Relaxed structures: KLiTa2O6

In KLiTa2O6, every K atom was replaced by Na, Rb or Cs. Each began in the structure of KLiTa2O6, and the atoms and the lattice relaxed within its symmetry.

KLiTa2O6 (Pmm2), relaxed in LDA (VASP):
{"group": "Pmm2", "cell": {"a": 3.948, "b": 7.897, "c": 3.948}, "sites": [["K", "1c", 0.5, 0, 0.4541], ["Li", "1d", 0.5, 0.5, 0.7858], ["O", "1a", 0, 0, 0.9385], ["O", "1b", 0, 0.5, 0.9138], ["O", "2g", 0, 0.2427, 0.441], ["O", "2h", 0.5, 0.2615, 0.9305], ["Ta", "2g", 0, 0.2502, 0.9636]]}

KLiTa2O6 (Pmm2), relaxed in PBE (CP2K):
{"group": "Pmm2", "cell": {"a": 3.97, "b": 7.929, "c": 4.034}, "sites": [["K", "1c", 0.5, 0, 0.4628], ["Li", "1d", 0.5, 0.5, 0.7423], ["O", "1a", 0, 0, 0.9441], ["O", "1b", 0, 0.5, 0.9143], ["O", "2g", 0, 0.2485, 0.4381], ["O", "2h", 0.5, 0.2609, 0.9322], ["Ta", "2g", 0, 0.2516, 0.9791]]}

NaLiTa2O6 (Pmm2), relaxed in PBEsol (Quantum ESPRESSO):
{"group": "Pmm2", "cell": {"a": 3.938, "b": 7.893, "c": 3.969}, "sites": [["Li", "1d", 0.5, 0.5, 0.7673], ["Na", "1c", 0.5, 0, 0.489], ["O", "1a", 0, 0, 0.9308], ["O", "1b", 0, 0.5, 0.9132], ["O", "2g", 0, 0.2377, 0.4397], ["O", "2h", 0.5, 0.2592, 0.9238], ["Ta", "2g", 0, 0.2485, 0.9675]]}

NaLiTa2O6 (Pmm2), relaxed in LDA (VASP):
{"group": "Pmm2", "cell": {"a": 3.913, "b": 7.851, "c": 3.944}, "sites": [["Li", "1d", 0.5, 0.5, 0.7755], ["Na", "1c", 0.5, 0, 0.498], ["O", "1a", 0, 0, 0.9272], ["O", "1b", 0, 0.5, 0.9111], ["O", "2g", 0, 0.2355, 0.4392], ["O", "2h", 0.5, 0.26, 0.9206], ["Ta", "2g", 0, 0.2482, 0.9655]]}

RbLiTa2O6 (Pmm2), relaxed in LDA (VASP):
{"group": "Pmm2", "cell": {"a": 3.97, "b": 7.926, "c": 3.973}, "sites": [["Li", "1d", 0.5, 0.5, 0.7805], ["O", "1a", 0, 0, 0.9408], ["O", "1b", 0, 0.5, 0.9133], ["O", "2g", 0, 0.249, 0.44], ["O", "2h", 0.5, 0.2639, 0.9323], ["Rb", "1c", 0.5, 0, 0.4516], ["Ta", "2g", 0, 0.2521, 0.9658]]}

RbLiTa2O6 (Pmm2), relaxed in PBE (CP2K):
{"group": "Pmm2", "cell": {"a": 3.985, "b": 7.945, "c": 4.121}, "sites": [["Li", "1d", 0.5, 0.5, 0.7365], ["O", "1a", 0, 0, 0.9484], ["O", "1b", 0, 0.5, 0.9106], ["O", "2g", 0, 0.256, 0.4315], ["O", "2h", 0.5, 0.2637, 0.9335], ["Rb", "1c", 0.5, 0, 0.4634], ["Ta", "2g", 0, 0.254, 0.9868]]}

CsLiTa2O6 (Pmm2), relaxed in PBEsol (Quantum ESPRESSO):
{"group": "Pmm2", "cell": {"a": 3.83, "b": 7.595, "c": 6.116}, "sites": [["Cs", "1c", 0.5, 0, 0.5275], ["Li", "1d", 0.5, 0.5, 0.8374], ["O", "1a", 0, 0, 0.9313], ["O", "1b", 0, 0.5, 0.9244], ["O", "2g", 0, 0.2413, 0.3115], ["O", "2h", 0.5, 0.2592, 0.9369], ["Ta", "2g", 0, 0.2466, 0.0225]]}

CsLiTa2O6 (Pmm2), relaxed in PBE (CP2K):
{"group": "Pmm2", "cell": {"a": 3.85, "b": 7.612, "c": 6.604}, "sites": [["Cs", "1c", 0.5, 0, 0.5286], ["Li", "1d", 0.5, 0.5, 0.864], ["O", "1a", 0, 0, 0.9261], ["O", "1b", 0, 0.5, 0.9386], ["O", "2g", 0, 0.23, 0.2869], ["O", "2h", 0.5, 0.2578, 0.9439], ["Ta", "2g", 0, 0.2428, 0.0217]]}

RbLiTa2O6 (Pmm2), held on the lattice of KLiTa2O6, relaxed in LDA (VASP):
{"group": "Pmm2", "cell": {"a": 3.948, "b": 7.897, "c": 3.948}, "sites": [["Li", "1c", 0.5, 0, 0.7722], ["O", "1a", 0, 0, 0.913], ["O", "1b", 0, 0.5, 0.9421], ["O", "2g", 0, 0.2508, 0.4428], ["O", "2h", 0.5, 0.2355, 0.933], ["Rb", "1d", 0.5, 0.5, 0.4521], ["Ta", "2g", 0, 0.2477, 0.9657]]}

RbLiTa2O6 (Pmm2), held on the lattice of KLiTa2O6, relaxed in PBE (CP2K):
{"group": "Pmm2", "cell": {"a": 3.97, "b": 7.929, "c": 4.034}, "sites": [["Li", "1d", 0.5, 0.5, 0.7285], ["O", "1a", 0, 0, 0.9489], ["O", "1b", 0, 0.5, 0.9131], ["O", "2g", 0, 0.2556, 0.4396], ["O", "2h", 0.5, 0.2646, 0.9352], ["Rb", "1c", 0.5, 0, 0.4605], ["Ta", "2g", 0, 0.2541, 0.9809]]}
